Relaxed structures: SnSi2Ge3

A uniaxial stress strained SnSi2Ge3 along [1-100]. Positive strain is tensile. Indices refer to the conventional cell of the ordered crystal (P3m1). The atoms and the rest of the lattice relaxed, so that the only stress is the imposed one.

SnSi2Ge3 (P3m1), relaxed in PBEsol (VASP):
{"group": "P3m1", "cell": {"a": 4.058, "c": 9.947}, "sites": [["Ge", "1a", 0, 0, 0.5066], ["Ge", "1b", "1/3", "2/3", 0.904], ["Ge", "1c", "2/3", "1/3", 0.8231], ["Si", "1a", 0, 0, 0.2653], ["Si", "1c", "2/3", "1/3", 0.5818], ["Sn", "1b", "1/3", "2/3", 0.1692]]}

SnSi2Ge3 (P3m1), -0.5% uniaxial strain along [1-100], relaxed in PBEsol (VASP):
{"group": "Cm", "cell": {"a": 6.996, "b": 4.064, "c": 9.954, "beta": 90.09}, "sites": [["Ge", "2a", 0.0003, 0, 0.5065], ["Ge", "2a", 0.1668, 0.5, 0.823], ["Ge", "2a", 0.333, 0, 0.9041], ["Si", "2a", 0.1666, 0.5, 0.5819], ["Si", "2a", 0.4997, 0.5, 0.2655], ["Sn", "2a", 0.3336, 0, 0.1691]]}

SnSi2Ge3 (P3m1), -1% uniaxial strain along [1-100], relaxed in PBEsol (VASP):
{"group": "Cm", "cell": {"a": 6.961, "b": 4.069, "c": 9.962, "beta": 90.18}, "sites": [["Ge", "2a", 0.0006, 0, 0.5064], ["Ge", "2a", 0.167, 0.5, 0.8229], ["Ge", "2a", 0.3327, 0, 0.9042], ["Si", "2a", 0.1665, 0.5, 0.582], ["Si", "2a", 0.4993, 0.5, 0.2656], ["Sn", "2a", 0.3339, 0, 0.1689]]}

SnSi2Ge3 (P3m1), -1.5% uniaxial strain along [1-100], relaxed in PBEsol (VASP):
{"group": "Cm", "cell": {"a": 6.926, "b": 4.076, "c": 9.97, "beta": 90.28}, "sites": [["Ge", "2a", 0.0009, 0, 0.5064], ["Ge", "2a", 0.1672, 0.5, 0.8228], ["Ge", "2a", 0.3325, 0, 0.9043], ["Si", "2a", 0.1663, 0.5, 0.5821], ["Si", "2a", 0.4989, 0.5, 0.2658], ["Sn", "2a", 0.3342, 0, 0.1687]]}

SnSi2Ge3 (P3m1), -1.5% uniaxial strain along [1-100], other dimensions held, relaxed in PBEsol (VASP):
{"group": "Cm", "cell": {"a": 6.926, "b": 4.059, "c": 9.94, "beta": 90.0}, "sites": [["Ge", "2a", 0.0011, 0, 0.5065], ["Ge", "2a", 0.1668, 0.5, 0.8228], ["Ge", "2a", 0.3321, 0, 0.9042], ["Si", "2a", 0.1665, 0.5, 0.582], ["Si", "2a", 0.4992, 0.5, 0.2658], ["Sn", "2a", 0.3344, 0, 0.1686]]}
